Relaxed structures: SnSi2O6

Hydrostatic pressure was applied to SnSi2O6. The atoms and the lattice relaxed at each pressure.

SnSi2O6 (C2), at 3 GPa, relaxed in PBE (VASP):
{"group": "C2", "cell": {"a": 9.074, "b": 4.785, "c": 5.651, "beta": 90.52}, "sites": [["O", "4c", 0.0637, 0.3137, 0.2418], ["O", "4c", 0.1546, 0.7915, 0.6314], ["O", "4c", 0.2255, 0.8933, 0.0855], ["Si", "4c", 0.2273, 0.2248, 0.1556], ["Sn", "2b", 0, 0.5534, 0.5]]}

SnSi2O6 (C2), at 6 GPa, relaxed in PBE (VASP):
{"group": "C2", "cell": {"a": 8.813, "b": 4.671, "c": 5.583, "beta": 90.15}, "sites": [["O", "4c", 0.0538, 0.6865, 0.7644], ["O", "4c", 0.1607, 0.1952, 0.3712], ["O", "4c", 0.2223, 0.1216, 0.9059], ["Si", "4c", 0.2232, 0.7795, 0.8453], ["Sn", "2b", 0, 0.4346, 0.5]]}

SnSi2O6 (C2), at 9 GPa, relaxed in PBE (VASP):
{"group": "C2", "cell": {"a": 8.477, "b": 4.616, "c": 5.548, "beta": 91.82}, "sites": [["O", "4c", 0.0422, 0.6852, 0.7681], ["O", "4c", 0.1683, 0.1881, 0.3725], ["O", "4c", 0.2147, 0.1316, 0.902], ["Si", "4c", 0.2189, 0.7843, 0.8468], ["Sn", "2b", 0, 0.4215, 0.5]]}
